Tetragonal Ag2Rh3Zn from first principles

Ag2Rh3Zn was derived from Mg2Pd3Zn (P4/mmm) by replacing Mg by Ag, then replacing Pd by Cu, then replacing Cu by Rh.

How was it computed?
r2SCAN: meta-GGA DFT (our DFT code), gave the structure
HSE06: hybrid DFT (our DFT code), relaxed for itself
PBEsol: plane-wave DFT (our DFT code), relaxed for itself

Computing times, on virtual CPUs of a shared AMD EPYC server
Method | k-points | One run
r2SCAN (our DFT code) | 13×13×4 | 87 s on 1 CPU
PBEsol (our DFT code) | 13×13×4 | 80 s on 1 CPU
r2SCAN+SOC (VASP) | 13×13×4 | not given
v2-sregTM (VASP) | 13×13×4 | not given
LAK (VASP) | 13×13×4 | not given
HSE06 (our DFT code) | 11×11×3 | 50 s on 8 CPUs
PBEsol+DMFT (w2dynamics) | 18×18×4 | not given
One run is the wall time to compute the 6-atom cell from scratch, at fixed geometry with those k-points, plus any analysis of its bands, orbitals and charges, which differs between methods. DMFT's k-points and times are for primitive cells, which can have fewer atoms, and one run covers its bands and all the iterations of its loop.

r2SCAN tends to overstate a metal's moments. HSE06 tends to make a metal's bands too wide and its moments too large, so a GGA is often nearer to measurement. The density of states is a broadened average over interpolated bands, and can be 20% or more from the value at the Fermi level itself. The spins were started parallel, and another order may lie lower.

Where are the atoms?
The crystal is tetragonal (P4/mmm). Its primitive cell in JSON:
{"lattice_angstrom": [[2.7636, 0.0, 0.0], [0.0, 2.7636, 0.0], [0.0, 0.0, 11.6764]], "species": ["Ag", "Ag", "Zn", "Rh", "Rh", "Rh"], "fractional": [[0.0, 0.0, 0.1768], [0.0, 0.0, 0.8232], [0.0, 0.0, 0.5], [0.5, 0.5, 0.0], [0.5, 0.5, 0.3536], [0.5, 0.5, 0.6464]]}

What is known of its stability?
At 0 K, r2SCAN finds no imaginary vibration at the zone centre. In r2SCAN it is unstable against its elements.

What does the calculation predict?
Property | r2SCAN | HSE06 | PBEsol
Formation energy (eV/atom) | 0.118 | n/a | 0.152
Spin moment per atom (μB) | 0.32 | 0.49 | 0.12
Volume per atom (Å³) | 14.86 | n/a | 14.46
Bulk modulus (GPa) | n/a | n/a | 185
Density of states at E_F (states/eV per atom) | 1.11 | 0.39 | 1.43
Shear modulus (GPa) | n/a | n/a | 59

It has no band gap in r2SCAN, and the states at the Fermi level are mainly Rh d. It has none in HSE06 either. Dynamical mean-field theory (PBEsol+DMFT in w2dynamics; U = 4.5 eV and J = 0.67 eV on Rh d) describes the paramagnet at 600 K. Such results depend on U and J. The paramagnet is a Fermi liquid. It has a mass enhancement of 1.4 and no large unscreened d moment.